Relaxed structures: IrSi

Films of IrSi with (100) faces were cut to different thicknesses. Each has the bulk's composition, and bare surfaces. The in-plane lattice was held at the bulk's, and all atoms relaxed.

The (100) surface of IrSi (Pnma), 5.6 Å film, relaxed in PBE (Quantum ESPRESSO):
8
Lattice="3.2695 0 0 0 6.3064 0 0 0 17.8186" pbc="T T F"
Si 2.452 5.933 6.578
Ir 0.817 4.47 7.431
Ir 2.452 1.785 7.512
Si 0.817 0.424 8.556
Si 2.452 3.577 9.263
Ir 0.817 4.939 10.306
Ir 2.452 1.317 10.388
Si 0.817 2.78 11.24

The (100) surface of IrSi (Pnma), 8.4 Å film, relaxed in PBE (Quantum ESPRESSO):
12
Lattice="3.2695 0 0 0 6.3064 0 0 0 20.6061" pbc="T T F"
Si 2.452 5.876 6.658
Ir 2.452 1.786 7.533
Ir 0.817 4.373 7.515
Si 0.817 0.399 8.511
Si 2.452 3.545 9.277
Ir 2.452 1.276 10.329
Ir 0.817 5.03 10.277
Si 0.817 2.761 11.329
Si 2.452 5.907 12.095
Ir 2.452 1.934 13.092
Ir 0.817 4.52 13.073
Si 0.817 0.43 13.948

The (100) surface of IrSi (Pnma), 11.1 Å film, relaxed in PBE (Quantum ESPRESSO):
16
Lattice="3.2695 0 0 0 6.3064 0 0 0 23.3936" pbc="T T F"
Si 2.452 5.895 6.682
Ir 2.452 1.811 7.537
Ir 0.817 4.389 7.532
Si 0.817 0.421 8.517
Si 2.452 3.57 9.279
Ir 2.452 1.314 10.322
Ir 0.817 5.051 10.297
Si 0.817 2.775 11.309
Si 2.452 5.928 12.085
Ir 2.452 1.898 13.097
Ir 0.817 4.467 13.072
Si 0.817 0.417 14.114
Si 2.452 3.574 14.876
Ir 2.452 1.235 15.861
Ir 0.817 4.965 15.857
Si 0.817 2.742 16.711
